Relaxed structures: Nb3B2

In Nb3B2, one Nb atom in 18 (6-fold site) was replaced by In, Sn or Au. All runs used one cell of 30 atoms, in which the atoms and the lattice relaxed.

Nb3B2 (P4/mbm), relaxed in vdW-DF3-opt2 (Quantum ESPRESSO):
{"group": "P4/mbm", "cell": {"a": 6.194, "c": 3.286}, "sites": [["B", "4g", 0.1055, 0.3945, 0], ["Nb", "2a", 0, 0, 0], ["Nb", "4h", 0.1788, 0.6788, 0.5]]}

In substituting for Nb (6-fold site) in Nb3B2 (P4/mbm), 1 in 18, relaxed in r2SCAN (our DFT code):
{"group": "Amm2", "cell": {"a": 9.952, "b": 8.755, "c": 8.839}, "sites": [["B", "2b", 0.5, 0, 0.1068], ["B", "2b", 0.5, 0, 0.8971], ["B", "4c", 0.1678, 0, 0.1086], ["B", "4c", 0.1731, 0, 0.9041], ["B", "4e", 0.5, 0.1052, 0.4996], ["B", "8f", 0.1747, 0.1067, 0.4916], ["In", "2a", 0, 0, 0.6694], ["Nb", "2a", 0, 0, 0.316], ["Nb", "4c", 0.334, 0, 0.6789], ["Nb", "4c", 0.3355, 0, 0.3208], ["Nb", "4d", 0, 0.1804, 0.0024], ["Nb", "4e", 0.5, 0.2493, 0.7508], ["Nb", "8f", 0.1668, 0.2488, 0.7519], ["Nb", "8f", 0.3343, 0.1784, 0.0016]]}

In substituting for Nb (6-fold site) in Nb3B2 (P4/mbm), 1 in 18, relaxed in PBEsol (our DFT code):
{"group": "Amm2", "cell": {"a": 9.871, "b": 8.698, "c": 8.781}, "sites": [["B", "2b", 0.5, 0, 0.1072], ["B", "2b", 0.5, 0, 0.8965], ["B", "4c", 0.168, 0, 0.1092], ["B", "4c", 0.1727, 0, 0.9036], ["B", "4e", 0.5, 0.1057, 0.4995], ["B", "8f", 0.1748, 0.1074, 0.4916], ["In", "2a", 0, 0, 0.6693], ["Nb", "2a", 0, 0, 0.3166], ["Nb", "4c", 0.3341, 0, 0.6789], ["Nb", "4c", 0.3355, 0, 0.3207], ["Nb", "4d", 0, 0.1803, 0.0024], ["Nb", "4e", 0.5, 0.2493, 0.7508], ["Nb", "8f", 0.1668, 0.2487, 0.7518], ["Nb", "8f", 0.3343, 0.1784, 0.0016]]}

In substituting for Nb (6-fold site) in Nb3B2 (P4/mbm), 1 in 18, relaxed in vdW-DF3-opt2 (Quantum ESPRESSO):
{"group": "Amm2", "cell": {"a": 9.923, "b": 8.734, "c": 8.827}, "sites": [["B", "2b", 0.5, 0, 0.1069], ["B", "2b", 0.5, 0, 0.8968], ["B", "4c", 0.1681, 0, 0.109], ["B", "4c", 0.1729, 0, 0.9044], ["B", "4e", 0.5, 0.1053, 0.4994], ["B", "8f", 0.1748, 0.1069, 0.4914], ["In", "2a", 0, 0, 0.6696], ["Nb", "2a", 0, 0, 0.3162], ["Nb", "4c", 0.3341, 0, 0.6792], ["Nb", "4c", 0.3355, 0, 0.3202], ["Nb", "4d", 0, 0.1807, 0.0025], ["Nb", "4e", 0.5, 0.2493, 0.7508], ["Nb", "8f", 0.1668, 0.2485, 0.7518], ["Nb", "8f", 0.3343, 0.1787, 0.0016]]}

In substituting for Nb (6-fold site) in Nb3B2 (P4/mbm), 1 in 18, relaxed in HSE06 (our DFT code):
{"group": "Amm2", "cell": {"a": 9.916, "b": 8.723, "c": 8.798}, "sites": [["B", "2b", 0.5, 0, 0.1074], ["B", "2b", 0.5, 0, 0.8966], ["B", "4c", 0.1675, 0, 0.109], ["B", "4c", 0.1733, 0, 0.9034], ["B", "4e", 0.5, 0.1057, 0.4996], ["B", "8f", 0.1749, 0.1074, 0.4916], ["In", "2a", 0, 0, 0.6693], ["Nb", "2a", 0, 0, 0.3156], ["Nb", "4c", 0.3336, 0, 0.6785], ["Nb", "4c", 0.3355, 0, 0.3212], ["Nb", "4d", 0, 0.1799, 0.0024], ["Nb", "4e", 0.5, 0.2493, 0.7509], ["Nb", "8f", 0.1668, 0.249, 0.7521], ["Nb", "8f", 0.3342, 0.1783, 0.0015]]}

Sn substituting for Nb (6-fold site) in Nb3B2 (P4/mbm), 1 in 18, relaxed in r2SCAN (our DFT code):
{"group": "Amm2", "cell": {"a": 9.94, "b": 8.739, "c": 8.87}, "sites": [["B", "2b", 0.5, 0, 0.107], ["B", "2b", 0.5, 0, 0.8969], ["B", "4c", 0.1678, 0, 0.11], ["B", "4c", 0.1715, 0, 0.905], ["B", "4e", 0.5, 0.1056, 0.4994], ["B", "8f", 0.1747, 0.1073, 0.49], ["Nb", "2a", 0, 0, 0.3166], ["Nb", "4c", 0.3344, 0, 0.6788], ["Nb", "4c", 0.3353, 0, 0.3205], ["Nb", "4d", 0, 0.1808, 0.004], ["Nb", "4e", 0.5, 0.2491, 0.7508], ["Nb", "8f", 0.1662, 0.247, 0.7519], ["Nb", "8f", 0.334, 0.178, 0.0015], ["Sn", "2a", 0, 0, 0.6686]]}

Sn substituting for Nb (6-fold site) in Nb3B2 (P4/mbm), 1 in 18, relaxed in PBEsol (our DFT code):
{"group": "Amm2", "cell": {"a": 9.863, "b": 8.684, "c": 8.81}, "sites": [["B", "2b", 0.5, 0, 0.1075], ["B", "2b", 0.5, 0, 0.8963], ["B", "4c", 0.1681, 0, 0.1105], ["B", "4c", 0.1714, 0, 0.9044], ["B", "4e", 0.5, 0.106, 0.4994], ["B", "8f", 0.1749, 0.1079, 0.4902], ["Nb", "2a", 0, 0, 0.317], ["Nb", "4c", 0.3346, 0, 0.6788], ["Nb", "4c", 0.3353, 0, 0.3203], ["Nb", "4d", 0, 0.1804, 0.0038], ["Nb", "4e", 0.5, 0.2491, 0.7507], ["Nb", "8f", 0.1664, 0.2471, 0.7518], ["Nb", "8f", 0.3341, 0.178, 0.0016], ["Sn", "2a", 0, 0, 0.6693]]}

Sn substituting for Nb (6-fold site) in Nb3B2 (P4/mbm), 1 in 18, relaxed in vdW-DF3-opt2 (Quantum ESPRESSO):
{"group": "Amm2", "cell": {"a": 9.915, "b": 8.719, "c": 8.857}, "sites": [["B", "2b", 0.5, 0, 0.1071], ["B", "2b", 0.5, 0, 0.8967], ["B", "4c", 0.1682, 0, 0.1104], ["B", "4c", 0.1714, 0, 0.9054], ["B", "4e", 0.5, 0.1056, 0.4993], ["B", "8f", 0.175, 0.1075, 0.4898], ["Nb", "2a", 0, 0, 0.3167], ["Nb", "4c", 0.3346, 0, 0.6791], ["Nb", "4c", 0.3354, 0, 0.3198], ["Nb", "4d", 0, 0.1808, 0.0039], ["Nb", "4e", 0.5, 0.249, 0.7507], ["Nb", "8f", 0.1663, 0.2468, 0.7519], ["Nb", "8f", 0.3341, 0.1783, 0.0016], ["Sn", "2a", 0, 0, 0.6688]]}

Sn substituting for Nb (6-fold site) in Nb3B2 (P4/mbm), 1 in 18, relaxed in HSE06 (our DFT code):
{"group": "Amm2", "cell": {"a": 9.903, "b": 8.705, "c": 8.828}, "sites": [["B", "2b", 0.5, 0, 0.1077], ["B", "2b", 0.5, 0, 0.8964], ["B", "4c", 0.1675, 0, 0.1105], ["B", "4c", 0.1717, 0, 0.9044], ["B", "4e", 0.5, 0.1062, 0.4993], ["B", "8f", 0.1748, 0.1079, 0.4899], ["Nb", "2a", 0, 0, 0.3166], ["Nb", "4c", 0.334, 0, 0.6784], ["Nb", "4c", 0.3353, 0, 0.3211], ["Nb", "4d", 0, 0.1808, 0.0041], ["Nb", "4e", 0.5, 0.2491, 0.7507], ["Nb", "8f", 0.1661, 0.2472, 0.7519], ["Nb", "8f", 0.334, 0.1778, 0.0015], ["Sn", "2a", 0, 0, 0.6691]]}

Au substituting for Nb (6-fold site) in Nb3B2 (P4/mbm), 1 in 18, relaxed in r2SCAN (our DFT code):
{"group": "Amm2", "cell": {"a": 9.956, "b": 8.757, "c": 8.772}, "sites": [["Au", "2a", 0, 0, 0.6568], ["B", "2b", 0.5, 0, 0.1076], ["B", "2b", 0.5, 0, 0.8966], ["B", "4c", 0.1662, 0, 0.1094], ["B", "4c", 0.1752, 0, 0.9033], ["B", "4e", 0.5, 0.1056, 0.5005], ["B", "8f", 0.1754, 0.1091, 0.493], ["Nb", "2a", 0, 0, 0.3223], ["Nb", "4c", 0.3342, 0, 0.6798], ["Nb", "4c", 0.3352, 0, 0.3224], ["Nb", "4d", 0, 0.1791, 0.0002], ["Nb", "4e", 0.5, 0.2498, 0.7514], ["Nb", "8f", 0.1651, 0.2474, 0.7507], ["Nb", "8f", 0.3338, 0.1786, 0.0021]]}

Au substituting for Nb (6-fold site) in Nb3B2 (P4/mbm), 1 in 18, relaxed in PBEsol (our DFT code):
{"group": "Amm2", "cell": {"a": 9.871, "b": 8.704, "c": 8.716}, "sites": [["Au", "2a", 0, 0, 0.6578], ["B", "2b", 0.5, 0, 0.1079], ["B", "2b", 0.5, 0, 0.896], ["B", "4c", 0.1662, 0, 0.1099], ["B", "4c", 0.1742, 0, 0.9022], ["B", "4e", 0.5, 0.1061, 0.5007], ["B", "8f", 0.175, 0.1096, 0.4934], ["Nb", "2a", 0, 0, 0.3217], ["Nb", "4c", 0.334, 0, 0.6796], ["Nb", "4c", 0.3351, 0, 0.3223], ["Nb", "4d", 0, 0.1791, 0.0003], ["Nb", "4e", 0.5, 0.2498, 0.7514], ["Nb", "8f", 0.1651, 0.2477, 0.7507], ["Nb", "8f", 0.3338, 0.1785, 0.0019]]}

Au substituting for Nb (6-fold site) in Nb3B2 (P4/mbm), 1 in 18, relaxed in vdW-DF3-opt2 (Quantum ESPRESSO):
{"group": "Amm2", "cell": {"a": 9.928, "b": 8.744, "c": 8.756}, "sites": [["Au", "2a", 0, 0, 0.6587], ["B", "2b", 0.5, 0, 0.1075], ["B", "2b", 0.5, 0, 0.8963], ["B", "4c", 0.1662, 0, 0.1096], ["B", "4c", 0.1745, 0, 0.9029], ["B", "4e", 0.5, 0.1057, 0.5006], ["B", "8f", 0.1754, 0.1093, 0.4931], ["Nb", "2a", 0, 0, 0.322], ["Nb", "4c", 0.334, 0, 0.6799], ["Nb", "4c", 0.3352, 0, 0.3219], ["Nb", "4d", 0, 0.1795, 0.0003], ["Nb", "4e", 0.5, 0.2498, 0.7513], ["Nb", "8f", 0.1651, 0.2476, 0.7506], ["Nb", "8f", 0.3339, 0.1788, 0.0019]]}

Au substituting for Nb (6-fold site) in Nb3B2 (P4/mbm), 1 in 18, relaxed in HSE06 (our DFT code):
{"group": "Amm2", "cell": {"a": 9.927, "b": 8.721, "c": 8.727}, "sites": [["Au", "2a", 0, 0, 0.6592], ["B", "2b", 0.5, 0, 0.1081], ["B", "2b", 0.5, 0, 0.896], ["B", "4c", 0.1663, 0, 0.1094], ["B", "4c", 0.176, 0, 0.9022], ["B", "4e", 0.5, 0.1062, 0.5003], ["B", "8f", 0.1756, 0.1098, 0.493], ["Nb", "2a", 0, 0, 0.3236], ["Nb", "4c", 0.3342, 0, 0.6795], ["Nb", "4c", 0.3354, 0, 0.3226], ["Nb", "4d", 0, 0.1789, 0.0001], ["Nb", "4e", 0.5, 0.2499, 0.7513], ["Nb", "8f", 0.1654, 0.2478, 0.7505], ["Nb", "8f", 0.3338, 0.1784, 0.0021]]}
